Y2MnNiO6 (P-6m2)

This crystal was modelled from Y2MnFeO6 (P-6m2; itself made from YMnO3 by substitution) by replacing Fe by Ni.

How was it computed?
We optimised the atoms and lattice with plane-wave PBEsol, keeping the symmetry. We then ran the hybrid HSE06 on the result. For comparison we relaxed it with the machine-learned potential MACE-MPA-0.

Computing times, on virtual CPUs of a shared Intel Xeon (Granite Rapids) server
Method | k-points | One run
PBEsol | 10×10×3 | 2.2 min on 1 CPU
r2SCAN | 10×10×3 | 5.3 min on 2 CPUs
HSE06 | 6×6×2 | 1.8 min on 6 CPUs
MACE-MPA-0 | n/a | under 1 s on 1 CPU
One run is the wall time to compute the 10-atom cell from scratch, at fixed geometry with those k-points, plus any analysis of its bands, orbitals and charges, which differs between methods.

A machine-learned potential finds that this structure, once disturbed, distorts and gains at least 14 meV per atom. The density of states is a broadened average over interpolated bands, and can be 20% or more from the value at the Fermi level itself. The orbitals' densities at the program's own Fermi level add up to more than the PBEsol density of states. Two such values in three are over 10% too low, and some by half. The formation energy's elemental references include antiferromagnetic fcc Mn. Bulk Y2MnNiO6 was computed with parallel spins. At its relaxed geometry under PBEsol, the lower of two antiparallel starts ends within 15 meV per magnetic atom, so the true order is left open.

Where are the atoms?
Hexagonal, P-6m2 (No. 187), with a = 3.515 Å, c = 11.213 Å
O 2h (1/3, 2/3, 0.1625), 2i (2/3, 1/3, 0.3359), 1a (0, 0, 0), 1b (0, 0, 1/2)
Mn 1f (2/3, 1/3, 1/2)
Ni 1c (1/3, 2/3, 0)
Y 2g (0, 0, 0.2415)

What does the calculation predict?
Property | Method and value
Formation energy (eV/atom) | PBEsol gives −2.441
Spin moment per atom (μB) | PBEsol gives 0.38, HSE06 gives 0.46
Volume per atom (Å³) | PBEsol gives 12.00, MACE-MPA-0 gives 12.91
Bulk modulus (GPa) | MACE-MPA-0 gives 140
Density of states at E_F (states/eV per atom) | PBEsol gives 0.24

It has no band gap in PBEsol, and the states at the Fermi level are mainly Ni d and O p.

What is known of its stability?
At 0 K, MACE-MPA-0 finds it unstable, with imaginary vibration in a supercell of 40 atoms (down to 105i cm⁻¹).